Relaxed structures: NiTe

In NiTe, one Te atom in 15 was replaced by P, S or Se. All runs used one cell of 30 atoms, in which the atoms and the lattice relaxed.

NiTe (R3m), relaxed in HSE06:
{"group": "R3m", "cell": {"a": 10.45, "c": 3.586}, "sites": [["Ni", "9b", 0.0828, 0.1656, 0.9996], ["Te", "9b", 0.2206, 0.4412, 0.1542]]}

P substituting for Te in NiTe (R3m), 1 in 15, relaxed in r2SCAN:
30
Lattice="-0.0006 -6.0372 -5.992 5.228 3.0192 -5.992 5.1663 -2.9828 5.9568" pbc="T T T"
Ni 5.343 -4.507 -8.597
Ni 6.575 -2.374 -8.597
Ni 3.969 -2.291 -8.377
Te 6.993 -4.037 -6.619
Te 3.425 -4.066 -6.549
Te 5.234 -0.933 -6.549
Ni 9.13 -5.271 -6.028
Ni 1.326 -5.38 -5.82
Ni 5.322 1.542 -5.82
Ni 5.228 -4.495 -4.84
Ni 3.916 -2.261 -4.819
Ni 6.506 -2.28 -4.84
Te 3.445 -4.056 -2.993
Te 6.982 -4.031 -2.969
Te 5.235 -0.955 -2.993
Te 5.176 -6.971 -1.758
Te 8.625 -0.997 -1.758
Te 1.784 -1.03 -1.674
Ni 5.196 -4.486 -1.213
Ni 3.921 -2.264 -1.237
Ni 6.483 -2.257 -1.213
Te 3.371 -3.98 0.646
Te 6.944 -4.009 0.648
Te 5.132 -0.929 0.646
Te 5.119 -6.95 1.813
P 1.69 -0.976 1.845
Te 8.579 -0.958 1.813
Ni 3.647 -2.105 2.314
Ni 5.152 -4.444 2.395
Ni 6.425 -2.24 2.395

P substituting for Te in NiTe (R3m), 1 in 15, relaxed in PBEsol:
30
Lattice="-0.0061 -5.9625 -5.9433 5.1606 2.9865 -5.9433 5.0955 -2.9419 5.9091" pbc="T T T"
Ni 5.252 -4.45 -8.527
Ni 6.48 -2.323 -8.527
Ni 3.907 -2.256 -8.294
Te 6.898 -3.982 -6.581
Te 3.374 -4.035 -6.514
Te 5.181 -0.905 -6.514
Ni 9 -5.196 -5.98
Ni 1.312 -5.308 -5.746
Ni 5.252 1.518 -5.746
Ni 5.159 -4.442 -4.798
Ni 3.866 -2.232 -4.792
Ni 6.426 -2.247 -4.798
Te 3.391 -4.007 -2.981
Te 5.165 -0.933 -2.981
Te 6.891 -3.978 -2.948
Te 5.113 -6.873 -1.741
Te 1.759 -1.016 -1.659
Te 8.509 -0.991 -1.741
Ni 5.122 -4.432 -1.194
Ni 3.866 -2.232 -1.231
Ni 6.399 -2.22 -1.194
Te 6.86 -3.96 0.64
Te 3.317 -3.927 0.634
Te 5.059 -0.909 0.634
Te 5.024 -6.839 1.794
P 1.684 -0.972 1.834
Te 8.434 -0.931 1.794
Ni 3.603 -2.08 2.314
Ni 5.08 -4.387 2.382
Ni 6.339 -2.206 2.382

P substituting for Te in NiTe (R3m), 1 in 15, relaxed in HSE06:
30
Lattice="-0.0055 -6.0088 -5.9387 5.201 3.0091 -5.9387 5.157 -2.9774 5.9167" pbc="T T T"
Ni 5.293 -4.487 -8.468
Ni 6.533 -2.341 -8.468
Ni 3.932 -2.27 -8.302
Te 3.436 -4.051 -6.508
Te 6.954 -4.015 -6.545
Te 5.226 -0.95 -6.508
Ni 9.087 -5.246 -5.954
Ni 1.317 -5.344 -5.792
Ni 5.286 1.531 -5.792
Ni 5.204 -4.488 -4.779
Ni 3.9 -2.252 -4.776
Ni 6.489 -2.263 -4.779
Te 3.438 -4.032 -2.965
Te 5.211 -0.962 -2.965
Te 6.941 -4.007 -2.939
Te 5.145 -6.959 -1.745
Te 1.763 -1.018 -1.672
Te 8.599 -0.976 -1.745
Ni 5.172 -4.475 -1.188
Ni 3.896 -2.249 -1.218
Ni 6.462 -2.241 -1.188
Te 3.378 -3.951 0.643
Te 6.915 -3.992 0.639
Te 5.11 -0.95 0.643
Te 5.125 -6.949 1.799
P 1.656 -0.956 1.845
Te 8.58 -0.964 1.799
Ni 3.661 -2.113 2.33
Ni 5.143 -4.44 2.385
Ni 6.417 -2.234 2.385

S substituting for Te in NiTe (R3m), 1 in 15, relaxed in r2SCAN:
30
Lattice="-0.0329 -6.0372 -5.9821 5.2119 3.0471 -5.9821 5.179 -2.9901 5.9821" pbc="T T T"
Ni 5.265 -4.487 -8.513
Ni 6.518 -2.316 -8.513
Ni 3.92 -2.263 -8.38
Te 3.427 -4.056 -6.563
Te 6.965 -4.021 -6.563
Te 5.227 -0.94 -6.563
Ni 9.09 -5.248 -5.975
Ni 1.283 -5.333 -5.876
Ni 5.26 1.556 -5.876
Ni 5.189 -4.49 -4.808
Ni 3.908 -2.256 -4.818
Ni 6.483 -2.249 -4.808
Te 3.417 -4.047 -2.964
Te 5.213 -0.936 -2.964
Te 6.953 -4.014 -2.941
Te 5.168 -6.97 -1.713
Te 1.766 -1.02 -1.697
Te 8.62 -0.991 -1.713
Ni 5.175 -4.484 -1.184
Ni 3.899 -2.251 -1.215
Ni 6.47 -2.24 -1.184
Te 3.369 -3.987 0.663
Te 6.944 -4.009 0.666
Te 5.137 -0.924 0.663
Te 5.137 -6.949 1.844
Te 8.586 -0.974 1.844
S 1.706 -0.985 1.895
Ni 5.146 -4.447 2.412
Ni 6.424 -2.233 2.412
Ni 3.705 -2.139 2.367

S substituting for Te in NiTe (R3m), 1 in 15, relaxed in PBEsol:
30
Lattice="-0.0295 -5.9608 -5.9419 5.1475 3.0059 -5.9419 5.101 -2.9451 5.9321" pbc="T T T"
Ni 5.2 -4.436 -8.475
Ni 6.442 -2.285 -8.475
Ni 3.871 -2.235 -8.308
Te 3.375 -4.021 -6.528
Te 6.877 -3.97 -6.544
Te 5.17 -0.913 -6.528
Ni 8.968 -5.178 -5.939
Ni 1.287 -5.276 -5.798
Ni 5.212 1.524 -5.798
Ni 5.127 -4.436 -4.778
Ni 3.857 -2.227 -4.792
Ni 6.405 -2.222 -4.778
Te 3.368 -3.996 -2.958
Te 5.145 -0.918 -2.958
Te 6.866 -3.964 -2.932
Te 5.1 -6.872 -1.707
Te 1.746 -1.008 -1.686
Te 8.502 -0.981 -1.707
Ni 5.105 -4.429 -1.175
Ni 3.846 -2.221 -1.212
Ni 6.389 -2.207 -1.175
Te 3.314 -3.934 0.644
Te 5.064 -0.903 0.644
Te 6.854 -3.957 0.652
Te 5.041 -6.835 1.819
Te 8.439 -0.948 1.819
S 1.684 -0.973 1.862
Ni 3.626 -2.093 2.342
Ni 5.068 -4.382 2.396
Ni 6.329 -2.198 2.396

S substituting for Te in NiTe (R3m), 1 in 15, relaxed in HSE06:
30
Lattice="-0.0314 -6.0276 -5.922 5.2043 3.041 -5.922 5.1757 -2.9882 5.9236" pbc="T T T"
Ni 5.242 -4.478 -8.416
Ni 6.499 -2.301 -8.416
Ni 3.9 -2.252 -8.289
Te 3.453 -4.055 -6.513
Te 6.945 -4.01 -6.508
Te 5.238 -0.963 -6.513
Ni 9.069 -5.236 -5.911
Ni 1.28 -5.325 -5.805
Ni 5.251 1.554 -5.805
Ni 5.188 -4.496 -4.756
Ni 3.908 -2.256 -4.775
Ni 6.487 -2.245 -4.756
Te 3.428 -4.031 -2.939
Te 6.927 -3.999 -2.914
Te 5.205 -0.953 -2.939
Te 5.178 -6.98 -1.693
Te 1.75 -1.01 -1.69
Te 8.634 -0.995 -1.693
Ni 5.167 -4.484 -1.163
Ni 3.886 -2.243 -1.199
Ni 6.467 -2.232 -1.163
Te 3.382 -3.965 0.655
Te 6.931 -4.002 0.652
Te 5.125 -0.947 0.655
Te 5.127 -6.95 1.82
Te 8.583 -0.965 1.82
S 1.658 -0.957 1.856
Ni 5.152 -4.453 2.391
Ni 3.737 -2.157 2.381
Ni 6.433 -2.235 2.391

Se substituting for Te in NiTe (R3m), 1 in 15, relaxed in r2SCAN:
30
Lattice="-0.0223 -6.038 -6.0021 5.2179 3.0383 -6.0021 5.2069 -3.0062 6.0086" pbc="T T T"
Ni 5.238 -4.495 -8.47
Ni 6.512 -2.289 -8.47
Ni 3.921 -2.264 -8.411
Te 3.434 -4.052 -6.57
Te 6.986 -4.034 -6.569
Te 5.226 -0.948 -6.57
Ni 1.282 -5.31 -5.954
Ni 9.123 -5.267 -5.991
Ni 5.239 1.545 -5.954
Ni 5.204 -4.5 -4.815
Ni 3.92 -2.263 -4.82
Ni 6.5 -2.257 -4.815
Te 3.428 -4.052 -2.96
Te 5.223 -0.942 -2.96
Te 6.979 -4.029 -2.947
Te 5.195 -6.984 -1.728
Te 1.774 -1.024 -1.722
Te 8.646 -1.007 -1.728
Ni 5.199 -4.497 -1.19
Ni 3.914 -2.26 -1.211
Ni 6.494 -2.254 -1.19
Te 3.403 -4.013 0.664
Te 6.979 -4.029 0.666
Te 5.177 -0.941 0.664
Te 5.188 -6.974 1.857
Se 1.742 -1.006 1.879
Te 8.634 -1.006 1.857
Ni 5.186 -4.479 2.414
Ni 6.472 -2.252 2.414
Ni 3.827 -2.21 2.398

Se substituting for Te in NiTe (R3m), 1 in 15, relaxed in PBEsol:
30
Lattice="-0.021 -5.9573 -5.9639 5.1487 2.9969 -5.9639 5.1313 -2.9625 5.966" pbc="T T T"
Ni 5.167 -4.44 -8.417
Ni 6.429 -2.255 -8.417
Ni 3.866 -2.232 -8.349
Te 3.379 -4.006 -6.536
Te 6.897 -3.982 -6.539
Te 5.159 -0.924 -6.536
Ni 1.277 -5.241 -5.902
Ni 8.997 -5.194 -5.949
Ni 5.178 1.515 -5.902
Ni 5.135 -4.443 -4.782
Ni 3.865 -2.231 -4.787
Ni 6.416 -2.226 -4.782
Te 3.374 -4.001 -2.95
Te 5.152 -0.922 -2.95
Te 6.889 -3.978 -2.937
Te 5.121 -6.882 -1.723
Te 1.755 -1.013 -1.717
Te 8.52 -0.994 -1.723
Ni 5.127 -4.44 -1.179
Ni 3.859 -2.228 -1.204
Ni 6.409 -2.22 -1.179
Te 3.347 -3.959 0.65
Te 6.888 -3.977 0.653
Te 5.102 -0.919 0.65
Te 5.108 -6.865 1.837
Te 8.499 -0.991 1.837
Se 1.723 -0.995 1.86
Ni 5.11 -4.417 2.401
Ni 3.757 -2.169 2.383
Ni 6.38 -2.217 2.401

Se substituting for Te in NiTe (R3m), 1 in 15, relaxed in HSE06:
30
Lattice="-0.0216 -6.0286 -5.9421 5.2101 3.033 -5.9421 5.1969 -3.0004 5.9468" pbc="T T T"
Ni 5.225 -4.491 -8.384
Ni 6.502 -2.28 -8.384
Ni 3.906 -2.255 -8.32
Te 3.451 -4.042 -6.516
Te 6.96 -4.018 -6.513
Te 5.226 -0.968 -6.516
Ni 1.283 -5.301 -5.882
Ni 9.099 -5.253 -5.929
Ni 5.232 1.54 -5.882
Ni 5.198 -4.502 -4.763
Ni 3.913 -2.259 -4.771
Ni 6.498 -2.251 -4.763
Te 3.438 -4.034 -2.937
Te 6.949 -4.012 -2.923
Te 5.212 -0.961 -2.937
Te 5.194 -6.991 -1.713
Te 1.754 -1.013 -1.713
Te 8.652 -1.003 -1.713
Ni 5.188 -4.495 -1.172
Ni 3.898 -2.251 -1.195
Ni 6.487 -2.245 -1.172
Te 3.412 -3.993 0.652
Te 6.955 -4.015 0.651
Te 5.164 -0.958 0.652
Te 5.172 -6.976 1.831
Se 1.71 -0.987 1.846
Te 8.627 -0.992 1.831
Ni 5.182 -4.48 2.393
Ni 3.829 -2.211 2.391
Ni 6.471 -2.248 2.393
